Crystal record: Ca4Pt2Pd (R-3m)

The starting structure is a calculated one from the Alexandria database (agm005994145).

How was it computed?
We optimised the atoms and lattice with plane-wave r2SCAN in VASP, keeping the symmetry. For comparison we relaxed it with PBEsol (VASP), the machine-learned potential SevenNet-0 and MS1 (VASP).

Computing times, on virtual CPUs of a shared Intel Xeon server
Method | k-points | One run
r2SCAN (VASP) | 9×9×9 | not given
r2SCAN (GPAW) | 9×9×9 | 15 min on 8 CPUs
PBEsol (VASP) | 9×9×9 | not given
MS1 (VASP) | 9×9×9 | not given
HSE06 (VASP) | 8×8×8 | not given
sX-LDA (VASP) | 8×8×8 | not given
SevenNet-0 | n/a | under 1 s on 1 CPU
One run is the wall time to compute the 7-atom cell from scratch, at fixed geometry with those k-points, plus any analysis of its bands, orbitals and charges, which differs between methods. HSE06 (VASP) takes its exact exchange from every second k-point along each axis. sX-LDA (VASP) takes its exact exchange from every second k-point along each axis.

MS1 is a meta-GGA “made simple”, with one fitted parameter. The density of states is a broadened average over interpolated bands, and can be 20% or more from the value at the Fermi level itself.

Where are the atoms?
The crystal is trigonal (R-3m). Its primitive cell in JSON:
{"lattice_angstrom": [[2.4611, 4.2627, 0.0], [-2.4611, 4.2627, 0.0], [0.0, -2.8418, 8.0056]], "species": ["Ca", "Ca", "Ca", "Ca", "Pd", "Pt", "Pt"], "fractional": [[0.1257, 0.1257, 0.377], [0.8743, 0.8743, 0.623], [0.3761, 0.3761, 0.1282], [0.6239, 0.6239, 0.8718], [0.0, 0.0, 0.0], [0.2511, 0.2511, 0.7534], [0.7489, 0.7489, 0.2466]]}

What is known of its stability?
At 0 K, local-orbital PBEsol in the program SIESTA finds no imaginary vibration at the zone centre.

What does the calculation predict?
Property | r2SCAN | PBEsol | SevenNet-0 | MS1
Formation energy (eV/atom) | −0.834 | −0.732 | −0.795 | −0.683
Volume per atom (Å³) | 24.00 | 23.24 | 24.75 | 24.53
Bulk modulus (GPa) | n/a | 58 | 56 | n/a
Density of states at E_F (states/eV per atom) | 0.29 | 0.30 | n/a | 0.31
Shear modulus (GPa) | n/a | 26 | 24 | n/a
Debye temperature from elasticity (K) | n/a | 230 | 222 | n/a
Highest phonon at Γ (cm⁻¹) | n/a | n/a | 205 | n/a

It has no band gap in r2SCAN. It has none in HSE06 or sX-LDA either.